Relaxed structures: Ga8Te3Se5

The amount of P in Ga8Te3Se5 was varied, by putting it in place of one Se atom (site 5 of 5) in cells of 48 and 16 atoms. In each cell the atoms and the lattice relaxed.

Ga8Te3Se5 (P3m1), relaxed in r2SCAN+D3(BJ) (VASP):
{"group": "P3m1", "cell": {"a": 3.88, "c": 32.734}, "sites": [["Ga", "1a", 0, 0, 0.0433], ["Ga", "1a", 0, 0, 0.4629], ["Ga", "1a", 0, 0, 0.537], ["Ga", "1a", 0, 0, 0.9689], ["Ga", "1b", "1/3", "2/3", 0.2089], ["Ga", "1b", "1/3", "2/3", 0.2833], ["Ga", "1c", "2/3", "1/3", 0.7165], ["Ga", "1c", "2/3", "1/3", 0.7902], ["Se", "1a", 0, 0, 0.1754], ["Se", "1a", 0, 0, 0.3169], ["Se", "1b", "1/3", "2/3", 0.5707], ["Se", "1c", "2/3", "1/3", 0.0769], ["Se", "1c", "2/3", "1/3", 0.9354], ["Te", "1a", 0, 0, 0.6755], ["Te", "1a", 0, 0, 0.8312], ["Te", "1b", "1/3", "2/3", 0.422]]}

Ga8Te3Se5 (P3m1), relaxed in rev-vdW-DF2 (VASP):
{"group": "P3m1", "cell": {"a": 3.917, "c": 32.651}, "sites": [["Ga", "1a", 0, 0, 0.0442], ["Ga", "1a", 0, 0, 0.4622], ["Ga", "1a", 0, 0, 0.5371], ["Ga", "1a", 0, 0, 0.9689], ["Ga", "1b", "1/3", "2/3", 0.2084], ["Ga", "1b", "1/3", "2/3", 0.2837], ["Ga", "1c", "2/3", "1/3", 0.7159], ["Ga", "1c", "2/3", "1/3", 0.7905], ["Se", "1a", 0, 0, 0.1742], ["Se", "1a", 0, 0, 0.3182], ["Se", "1b", "1/3", "2/3", 0.5717], ["Se", "1c", "2/3", "1/3", 0.0785], ["Se", "1c", "2/3", "1/3", 0.9345], ["Te", "1a", 0, 0, 0.6742], ["Te", "1a", 0, 0, 0.8324], ["Te", "1b", "1/3", "2/3", 0.4205]]}

P substituting for Se (site 5 of 5) in Ga8Te3Se5 (P3m1), 6.67% P, spin-polarized, relaxed in r2SCAN+D3(BJ) (VASP):
{"group": "P31m", "cell": {"a": 6.729, "c": 32.242}, "sites": [["Ga", "1a", 0, 0, 0.2102], ["Ga", "1a", 0, 0, 0.2856], ["Ga", "2b", "1/3", "2/3", 0.2101], ["Ga", "2b", "1/3", "2/3", 0.2856], ["Ga", "3c", 0, 0.3333, 0.7872], ["Ga", "3c", 0, 0.3335, 0.7123], ["Ga", "3c", 0, 0.6667, 0.0432], ["Ga", "3c", 0, 0.6667, 0.9677], ["Ga", "3c", 0, 0.6679, 0.4657], ["Ga", "3c", 0, 0.6846, 0.5414], ["P", "1a", 0, 0, 0.5722], ["Se", "2b", "1/3", "2/3", 0.5709], ["Se", "3c", 0, 0.3333, 0.0772], ["Se", "3c", 0, 0.3333, 0.9337], ["Se", "3c", 0, 0.6665, 0.3195], ["Se", "3c", 0, 0.6667, 0.1762], ["Te", "1a", 0, 0, 0.4236], ["Te", "2b", "1/3", "2/3", 0.4245], ["Te", "3c", 0, 0.6666, 0.8287], ["Te", "3c", 0, 0.6672, 0.671]]}

P substituting for Se (site 5 of 5) in Ga8Te3Se5 (P3m1), 6.67% P, spin-polarized, relaxed in rev-vdW-DF2 (VASP):
{"group": "P31m", "cell": {"a": 6.795, "c": 32.125}, "sites": [["Ga", "1a", 0, 0, 0.2098], ["Ga", "1a", 0, 0, 0.2864], ["Ga", "2b", "1/3", "2/3", 0.2097], ["Ga", "2b", "1/3", "2/3", 0.2863], ["Ga", "3c", 0, 0.3332, 0.7873], ["Ga", "3c", 0, 0.3337, 0.7114], ["Ga", "3c", 0, 0.6667, 0.0434], ["Ga", "3c", 0, 0.6667, 0.9668], ["Ga", "3c", 0, 0.6682, 0.4657], ["Ga", "3c", 0, 0.6869, 0.5424], ["P", "1a", 0, 0, 0.5751], ["Se", "2b", "1/3", "2/3", 0.5725], ["Se", "3c", 0, 0.3333, 0.9319], ["Se", "3c", 0, 0.3333, 0.0782], ["Se", "3c", 0, 0.6665, 0.3212], ["Se", "3c", 0, 0.6666, 0.1749], ["Te", "1a", 0, 0, 0.4226], ["Te", "2b", "1/3", "2/3", 0.4237], ["Te", "3c", 0, 0.6666, 0.8296], ["Te", "3c", 0, 0.6674, 0.6693]]}

P substituting for Se (site 5 of 5) in Ga8Te3Se5 (P3m1), 20% P, relaxed in r2SCAN+D3(BJ) (VASP):
16
Lattice="3.8736 0 0 -1.9368 3.3546 0 0 0 32.1211" pbc="T T T"
Ga 0 0 1.374
Se 1.937 1.118 2.474
Se 0 0 5.691
Ga 0 2.236 6.791
Ga 0 2.236 9.226
Se 0 0 10.328
Te 0 2.236 13.724
Ga 0 0 15.105
Ga 0 0 17.611
P 0 2.236 18.242
Te 0 0 21.407
Ga 1.937 1.118 22.76
Ga 1.937 1.118 25.174
Te 0 0 26.528
Se 1.937 1.118 29.957
Ga 0 0 31.059

P substituting for Se (site 5 of 5) in Ga8Te3Se5 (P3m1), 20% P, relaxed in rev-vdW-DF2 (VASP):
16
Lattice="3.9046 0 0 -1.9523 3.3815 0 0 0 32.0609" pbc="T T T"
Ga 0 0 1.386
Se 1.952 1.127 2.512
Se 0 0 5.625
Ga 0 2.254 6.752
Ga 0 2.254 9.21
Se 0 0 10.341
Te 0 2.254 13.653
Ga 0 0 15.07
Ga 0 0 17.599
P 0 2.254 18.28
Te 0 0 21.318
Ga 1.952 1.127 22.705
Ga 1.952 1.127 25.145
Te 0 0 26.525
Se 1.952 1.127 29.858
Ga 0 0 30.989
